Relaxed structures: Zn3S2Te

One point defect at a time was put into Zn3S2Te: Te-on-S antisite; Zn vacancy (next to 3 S and 1 Te); Te vacancy. The perfect cell has 30 atoms. Its lattice was held, and the atoms relaxed.

Zn3S2Te (Imm2), relaxed in r2SCAN+D3(BJ):
{"group": "Imm2", "cell": {"a": 3.968, "b": 11.894, "c": 5.572}, "sites": [["S", "4d", 0, 0.1702, 0.2508], ["Te", "2b", 0, 0.5, 0.2468], ["Zn", "2a", 0, 0, 0.0424], ["Zn", "4d", 0, 0.3194, 0.9797]]}

A neutral Te-on-S antisite in Zn3S2Te (Imm2), 30-atom cell, relaxed in r2SCAN:
30
Lattice="5.9854 5.9792 2.802 5.9854 -5.9792 2.802 7.9805 0 -5.604" pbc="T T T"
Te 10.017 0.003 -4.165
Te 5.976 0.01 -4.13
Zn 9.972 -2.167 -2.687
Zn 13.921 -2.131 -2.685
Zn 10.022 2.145 -2.699
Zn 13.974 2.01 -2.549
S 8.003 2.019 -1.472
S 8.005 -2.032 -1.399
S 11.945 -2.041 -1.399
S 15.89 -2.037 -1.392
S 16.01 2.013 -1.371
S 11.958 2 -1.346
Zn 7.971 0.025 -0.264
Zn 3.99 -0.001 -0.248
Zn 11.94 -0.039 -0.204
Zn 16.002 -0.01 -0.226
Zn 8.171 3.805 -0.002
Zn 7.956 -3.84 0.081
Zn 11.943 -3.804 0.129
Zn 12.03 3.809 0.123
S 9.925 -3.97 1.36
S 5.979 -3.877 1.382
Te 5.985 -0.016 1.405
Te 9.93 0.018 1.401
Te 13.981 0.007 1.37
S 10.048 3.945 1.39
Te 5.983 3.96 1.391
Zn 5.987 -5.775 2.684
Zn 9.771 -2.173 2.813
Zn 9.975 2.163 2.903

A neutral Te-on-S antisite in Zn3S2Te (Imm2), 30-atom cell, relaxed in PBEsol:
30
Lattice="5.9402 5.9365 2.7842 5.9402 -5.9365 2.7842 7.9203 0 -5.5684" pbc="T T T"
Te 5.93 0.007 -4.101
Te 9.943 0 -4.139
Zn 9.895 -2.154 -2.67
Zn 13.814 -2.113 -2.667
Zn 9.949 2.129 -2.681
Zn 13.868 2 -2.528
S 7.942 2.004 -1.467
S 7.946 -2.016 -1.388
S 11.853 -2.027 -1.392
S 15.767 -2.023 -1.382
S 15.89 1.998 -1.364
S 11.866 1.983 -1.336
Zn 3.962 -0.002 -0.251
Zn 7.912 0.026 -0.267
Zn 11.848 -0.042 -0.203
Zn 15.882 -0.011 -0.228
Zn 8.113 3.774 -0.003
Zn 7.895 -3.811 0.082
Zn 11.853 -3.775 0.128
Zn 11.943 3.777 0.124
S 9.851 -3.943 1.35
S 5.933 -3.843 1.37
Te 5.942 -0.01 1.396
Te 9.853 0.016 1.398
Te 13.875 0.006 1.364
Te 5.938 3.935 1.381
S 9.975 3.917 1.38
Zn 5.941 -5.727 2.665
Zn 9.693 -2.162 2.797
Zn 9.899 2.15 2.885

A neutral Te-on-S antisite in Zn3S2Te (Imm2), 30-atom cell, relaxed in r2SCAN+D3(BJ):
30
Lattice="5.9525 5.9471 2.7858 5.9525 -5.9471 2.7858 7.9366 0 -5.5715" pbc="T T T"
Te 5.943 0.01 -4.103
Te 9.963 0.002 -4.14
Zn 9.916 -2.157 -2.671
Zn 13.843 -2.12 -2.668
Zn 9.969 2.135 -2.682
Zn 13.898 1.999 -2.531
S 7.958 2.009 -1.466
S 7.962 -2.021 -1.39
S 11.879 -2.031 -1.391
S 15.801 -2.027 -1.383
S 15.924 2.002 -1.364
S 11.891 1.99 -1.338
Zn 7.926 0.026 -0.266
Zn 3.969 -0.001 -0.249
Zn 11.873 -0.04 -0.205
Zn 15.916 -0.011 -0.227
Zn 8.128 3.785 -0.002
Zn 7.911 -3.819 0.081
Zn 11.877 -3.782 0.131
Zn 11.966 3.787 0.123
S 5.946 -3.854 1.372
S 9.87 -3.948 1.351
Te 5.953 -0.015 1.397
Te 9.874 0.018 1.395
Te 13.904 0.007 1.362
Te 5.95 3.939 1.382
S 9.994 3.924 1.382
Zn 5.954 -5.742 2.668
Zn 9.715 -2.162 2.797
Zn 9.92 2.153 2.887

A neutral Zn vacancy (next to 3 S and 1 Te) in Zn3S2Te (Imm2), 30-atom cell, spin-polarized, relaxed in r2SCAN:
29
Lattice="5.9854 5.9792 2.802 5.9854 -5.9792 2.802 7.9805 0 -5.604" pbc="T T T"
Te 10.05 0.024 -4.167
Zn 9.973 -2.173 -2.692
Zn 13.983 2.236 -2.716
Zn 9.965 2.256 -2.716
Zn 13.946 -2.172 -2.623
Te 11.988 -5.965 -1.407
S 7.988 -2.028 -1.401
S 11.927 -2.025 -1.382
S 15.886 -2.006 -1.416
S 7.984 2.043 -1.403
S 15.964 2.025 -1.398
S 11.967 2.05 -1.418
Zn 4.015 0.032 -0.373
Zn 8.064 0.022 -0.265
Zn 15.917 -0.039 -0.288
Zn 11.844 0.032 -0.248
Zn 11.991 3.826 0.102
Zn 8.033 -3.807 0.163
Zn 11.915 -3.813 0.157
Zn 7.98 3.801 0.171
S 5.988 -3.934 1.407
S 9.978 -3.93 1.395
Te 5.998 0.003 1.429
Te 13.89 0.003 1.435
S 10.018 3.912 1.398
S 6.047 3.962 1.39
Te 9.938 -0.199 1.573
Zn 9.987 2.081 2.884
Zn 12.032 -0.033 5.29

A neutral Zn vacancy (next to 3 S and 1 Te) in Zn3S2Te (Imm2), 30-atom cell, spin-polarized, relaxed in PBEsol:
29
Lattice="5.9402 5.9365 2.7842 5.9402 -5.9365 2.7842 7.9203 0 -5.5684" pbc="T T T"
Te 9.971 0.023 -4.138
Zn 9.898 -2.16 -2.672
Zn 9.889 2.249 -2.704
Zn 13.875 2.222 -2.706
Zn 13.841 -2.154 -2.605
Te 11.894 -5.917 -1.396
S 7.929 -2.015 -1.389
S 11.839 -2.01 -1.369
S 15.796 -1.99 -1.436
S 7.927 2.03 -1.396
S 11.874 2.037 -1.413
S 15.841 2.013 -1.397
Zn 3.986 0.033 -0.377
Zn 8.02 0.023 -0.255
Zn 15.793 -0.039 -0.294
Zn 11.742 0.035 -0.241
Zn 11.902 3.8 0.103
Zn 7.978 -3.781 0.167
Zn 11.82 -3.786 0.166
Zn 7.919 3.774 0.172
S 5.943 -3.905 1.397
S 9.902 -3.869 1.419
Te 5.951 0.001 1.419
Te 13.788 0.004 1.428
S 5.97 3.933 1.354
S 9.939 3.88 1.389
Te 9.867 -0.238 1.592
Zn 9.913 2.054 2.859
Zn 11.944 -0.036 5.251

A neutral Zn vacancy (next to 3 S and 1 Te) in Zn3S2Te (Imm2), 30-atom cell, spin-polarized, relaxed in r2SCAN+D3(BJ):
29
Lattice="5.9525 5.9471 2.7858 5.9525 -5.9471 2.7858 7.9366 0 -5.5715" pbc="T T T"
Te 9.991 0.021 -4.145
Zn 9.92 -2.163 -2.675
Zn 9.915 2.247 -2.706
Zn 13.9 2.225 -2.706
Zn 13.876 -2.161 -2.606
Te 11.918 -5.929 -1.395
S 7.945 -2.018 -1.392
S 11.867 -2.014 -1.373
S 15.826 -1.997 -1.428
S 7.946 2.034 -1.398
S 11.899 2.038 -1.41
S 15.872 2.016 -1.395
Zn 3.994 0.033 -0.371
Zn 8.029 0.024 -0.262
Zn 15.83 -0.041 -0.293
Zn 11.773 0.031 -0.241
Zn 11.924 3.806 0.104
Zn 7.994 -3.783 0.171
Zn 11.848 -3.789 0.166
Zn 7.929 3.782 0.171
S 5.953 -3.914 1.397
S 9.925 -3.889 1.411
Te 5.969 0.001 1.419
Te 13.818 0.006 1.428
S 5.985 3.938 1.362
S 9.957 3.889 1.389
Te 9.885 -0.218 1.58
Zn 9.931 2.066 2.865
Zn 11.961 -0.038 5.257

A neutral Te vacancy in Zn3S2Te (Imm2), 30-atom cell, relaxed in r2SCAN:
29
Lattice="5.9854 5.9792 2.802 5.9854 -5.9792 2.802 7.9805 0 -5.604" pbc="T T T"
Te 10.052 0 -4.24
Zn 9.982 -2.18 -2.691
Zn 13.918 -2.072 -2.727
Zn 13.918 2.072 -2.727
Zn 9.982 2.18 -2.691
S 8.031 -2.019 -1.408
S 11.958 -2.004 -1.42
S 15.941 -2.002 -1.437
S 8.031 2.019 -1.408
S 11.958 2.004 -1.42
S 15.941 2.002 -1.437
Zn 4.163 0 -0.239
Zn 15.809 0 -0.165
Zn 8.757 0 -0.082
Zn 11.222 0 -0.095
Zn 7.96 -3.848 0.025
Zn 7.96 3.848 0.025
Zn 12.056 -3.787 0.084
Zn 12.056 3.787 0.084
S 9.986 -3.929 1.346
Te 6.31 0 1.292
Te 13.636 0 1.324
S 9.986 3.929 1.346
S 5.956 -3.947 1.384
Te 17.879 0 1.426
S 5.956 3.947 1.384
Zn 9.952 -2.486 3.118
Zn 9.952 2.486 3.118
Zn 11.935 0 5.41

A neutral Te vacancy in Zn3S2Te (Imm2), 30-atom cell, relaxed in PBEsol:
29
Lattice="5.9402 5.9365 2.7842 5.9402 -5.9365 2.7842 7.9203 0 -5.5684" pbc="T T T"
Te 9.981 0 -4.207
Zn 9.907 -2.167 -2.672
Zn 13.81 -2.059 -2.712
Zn 13.81 2.059 -2.712
Zn 9.907 2.167 -2.672
S 7.969 -1.995 -1.392
S 11.868 -1.981 -1.405
S 15.814 -1.988 -1.427
S 7.969 1.995 -1.392
S 11.868 1.981 -1.405
S 15.814 1.988 -1.427
Zn 4.136 0 -0.237
Zn 15.687 0 -0.168
Zn 8.687 0 -0.086
Zn 11.141 0 -0.1
Zn 7.901 -3.822 0.026
Zn 7.901 3.822 0.026
Zn 11.965 -3.759 0.086
Zn 11.965 3.759 0.086
S 9.911 -3.908 1.331
Te 6.273 0 1.279
Te 13.522 0 1.307
S 9.911 3.908 1.331
S 5.916 -3.919 1.376
Te 17.742 0 1.418
S 5.916 3.919 1.376
Zn 9.876 -2.471 3.096
Zn 9.876 2.471 3.096
Zn 11.847 0 5.376

A neutral Te vacancy in Zn3S2Te (Imm2), 30-atom cell, relaxed in r2SCAN+D3(BJ):
29
Lattice="5.9525 5.9471 2.7858 5.9525 -5.9471 2.7858 7.9366 0 -5.5715" pbc="T T T"
Te 10.001 0 -4.218
Zn 9.93 -2.168 -2.676
Zn 13.835 -2.062 -2.712
Zn 13.835 2.062 -2.712
Zn 9.93 2.168 -2.676
S 7.99 -1.997 -1.395
S 11.891 -1.984 -1.403
S 15.85 -1.99 -1.433
S 7.99 1.997 -1.395
S 11.891 1.984 -1.403
S 15.85 1.99 -1.433
Zn 4.142 0 -0.247
Zn 15.717 0 -0.17
Zn 8.707 0 -0.05
Zn 11.161 0 -0.061
Zn 7.918 -3.823 0.026
Zn 7.918 3.823 0.026
Zn 11.993 -3.768 0.084
Zn 11.993 3.768 0.084
S 9.932 -3.905 1.331
Te 6.275 0 1.283
Te 13.559 0 1.319
S 9.932 3.905 1.331
S 5.923 -3.927 1.372
Te 17.779 0 1.415
S 5.923 3.927 1.372
Zn 9.896 -2.45 3.081
Zn 9.896 2.45 3.081
Zn 11.872 0 5.376
